Computed properties of MoPt2Si2Ge (Pmc21)

The starting structure is a calculated one from the Open Quantum Materials Database.

r2SCAN: meta-GGA DFT (our DFT code), gave the structure
HSE06: hybrid DFT (our DFT code), at the r2SCAN geometry
PBEsol: plane-wave DFT (our DFT code), relaxed for itself
SevenNet-0: machine-learned potential, relaxed for itself

Computing times, on virtual CPUs of a shared AMD EPYC server
Method | k-points | One run
r2SCAN (our DFT code) | 9×3×6 | 88 s on 1 CPU
r2SCAN (VASP) | 9×3×6 | not given
PBEsol (our DFT code) | 9×3×6 | 91 s on 1 CPU
TM (VASP) | 9×3×6 | not given
r2SCAN+D3(BJ)-ATM+SOC (our DFT code) | 9×3×6 | 90 s on 2 CPUs
HSE06 (our DFT code) | 9×3×6 | 61 s on 6 CPUs
SevenNet-0 | n/a | under 1 s on 1 CPU
One run is the wall time to compute the 12-atom cell from scratch, at fixed geometry with those k-points, plus any analysis of its bands, orbitals and charges, which differs between methods.

HSE06 tends to make a metal's bands too wide and its moments too large, so a GGA is often nearer to measurement. The density of states is a broadened average over interpolated bands, and can be 20% or more from the value at the Fermi level itself.

data_MoPt2Si2Ge
_symmetry_space_group_name_H-M 'Pmc21'
_symmetry_Int_Tables_number 26
_cell_length_a 3.514
_cell_length_b 9.313
_cell_length_c 5.554
_cell_angle_alpha 90
_cell_angle_beta 90
_cell_angle_gamma 90
loop_
_atom_site_label
_atom_site_fract_x
_atom_site_fract_y
_atom_site_fract_z
Si1 0 0.6226 0.3369
Si2 0.5 0.0651 0.6748
Ge1 0.5 0.2753 0.1833
Mo1 0 0.1015 0.001
Pt1 0 0.2124 0.5114
Pt2 0.5 0.4695 0.4999

At 0 K, PBEsol finds no imaginary vibration at the zone centre, though SevenNet-0 finds a vibration that is very soft or unstable.

Formation energy (eV/atom): r2SCAN gives −0.553, PBEsol gives −0.606, SevenNet-0 gives −0.574
Volume per atom (Å³): r2SCAN gives 15.15, PBEsol gives 14.94, SevenNet-0 gives 15.48
Bulk modulus (GPa): PBEsol gives 202
Density of states within 0.4 eV of E_F (states/eV per atom): r2SCAN gives 0.22, HSE06 gives 0.18, PBEsol gives 0.23
Shear modulus (GPa): PBEsol gives 96
Debye temperature from elasticity (K): PBEsol gives 392
Highest phonon at Γ (cm⁻¹): PBEsol gives 411, SevenNet-0 gives 361

It has no band gap in r2SCAN, and the states at the Fermi level are mainly Mo d and Pt d. It has none in HSE06 either.